Relaxed structures: InSb

In InSb, one In atom in 12 (site 1 of 2) was replaced by Co, Se or Mo. All runs used one cell of 24 atoms, in which the atoms and the lattice relaxed.

Co substituting for In (site 1 of 2) in InSb (Cmcm), 1 in 12, relaxed in PBEsol:
24
Lattice="5.9973 -0.0314 0.0269 0.0319 -6.0016 0.0026 -3.0985 3.0244 -17.8751" pbc="T T T"
Sb 2.875 -2.859 -16.87
In -0.13 -2.889 -16.5
In 2.817 0.144 -16.46
Sb -0.167 0.101 -16.424
In 3.088 -3.127 -13.797
Sb 0.082 -3.124 -13.513
Sb 3.07 -0.12 -13.486
In 0.067 -0.118 -12.908
Sb 2.932 -2.968 -10.609
In -0.066 -3.041 -10.524
In 2.986 0.031 -10.498
Sb -0.064 0.013 -9.901
Sb 2.812 -2.862 -7.742
In -0.223 -2.321 -7.489
In 2.298 0.177 -7.464
Sb -0.484 0.441 -6.053
In 2.799 -2.839 -4.616
Sb -0.252 -2.335 -4.475
Sb 2.291 0.211 -4.454
Co -0.086 0.036 -3.613
In 0.328 -3.952 -1.949
In 3.882 -0.37 -1.929
Sb 0.9 -0.978 -1.579
Sb 3.344 -3.391 -1.365

Se substituting for In (site 1 of 2) in InSb (Cmcm), 1 in 12, relaxed in PBEsol:
24
Lattice="6.0266 0 0 0 -6.0402 0 -3.0133 3.0201 -18.3494" pbc="T T T"
Sb 3.013 -2.805 -16.973
Sb 0 0.25 -16.832
In 0 -2.755 -16.704
In 3.013 0.218 -16.706
In 3.013 -3.36 -13.894
Sb 0 -3.346 -13.766
Sb 3.013 -0.326 -13.758
In 0 -0.34 -13.63
In 0 -2.802 -10.818
In 3.013 0.266 -10.82
Sb 3.013 -2.77 -10.692
Sb 0 0.215 -10.551
Sb 3.013 -3.063 -7.852
Sb 0 -0.044 -7.67
In 0 -3.098 -7.595
In 3.013 -0.054 -7.569
In 3.013 -3.058 -4.587
Sb 0 -2.873 -4.587
Se 0 -0.25 -4.587
Sb 3.013 0.012 -4.587
In 0 -3.098 -1.58
In 3.013 -0.054 -1.605
Sb 0 -0.044 -1.504
Sb 3.013 -3.063 -1.323

Mo substituting for In (site 1 of 2) in InSb (Cmcm), 1 in 12, spin-polarized, relaxed in PBEsol:
24
Lattice="5.9705 0 0 0 -6.1609 0 -2.9853 3.0804 -17.1911" pbc="T T T"
Sb 2.985 -2.435 -16.084
Sb 0 0.621 -15.927
In 2.985 0.641 -15.786
In 0 -2.419 -15.712
In 2.985 -3.219 -12.978
Sb 0 -3.224 -12.887
Sb 2.985 -0.143 -12.899
In 0 -0.138 -12.809
In 2.985 0.662 -10.075
In 0 -2.44 -10.001
Sb 2.985 -2.46 -9.859
Sb 0 0.646 -9.703
Sb 2.985 -3.743 -7.194
In 2.985 -0.646 -7.142
In 0 -4.07 -6.894
Sb 0 -0.898 -6.899
Sb 0 -2.583 -4.298
In 2.985 -2.566 -4.298
Mo 0 0.333 -4.298
Sb 2.985 0.474 -4.298
In 0 -4.07 -1.701
Sb 0 -0.898 -1.696
In 2.985 -0.646 -1.453
Sb 2.985 -3.743 -1.401
